Cd2Si2Sb3I3 (Cm)

This crystal was built from Cd2Si2As3Br3 (Cm; itself made from Bi2Te3 by substitution) by replacing Br by I, then replacing As by Sb.

How was it computed?
VASP relaxed the cell in rev-vdW-DF2, with PBE PAW potentials (Si, Cd, Sb, I), a 450 eV cutoff, Gaussian smearing of 0.1 eV.

Computing times, on virtual CPUs of a shared server
Method | k-points | One run
rev-vdW-DF2 (VASP) | 8×5×8 | 3.4 min on 6 CPUs
r2SCAN (VASP) | 8×5×8 | 4.1 min on 12 CPUs
One run is the wall time to compute the 10-atom cell from scratch, at fixed geometry with those k-points, plus any analysis of its bands, orbitals and charges, which differs between methods.

A machine-learned potential finds that this structure, once disturbed, distorts and gains at least 29 meV per atom. The density of states is a broadened average over interpolated bands, and can be 20% or more from the value at the Fermi level itself. The formation energy's elemental references include the I2 molecule.

Where are the atoms?
The crystal is monoclinic (Cm). Its primitive cell in fractional coordinates:
a, b, c = 4.05, 6.912, 10.763 Å; α, β, γ = 94.79°, 100.85°, 90°
Si 0.574 0.1597 0.1479
Si 0.0919 0.7068 0.1839
Sb 0.0042 0.9969 0.0083
Sb 0.661 0.8982 0.322
Sb 0.5162 0.4991 0.0324
I 0.1714 0.4009 0.3428
I 0.3247 0.1153 0.6494
I 0.8274 0.6126 0.6549
Cd 0.9165 0.3062 0.8331
Cd 0.4127 0.8043 0.8253

What does the calculation predict?
Property | rev-vdW-DF2
Formation energy (eV/atom) | −0.143
Volume per atom (Å³) | 29.49
Density of states at E_F (states/eV per atom) | 0.34

It has no band gap in rev-vdW-DF2.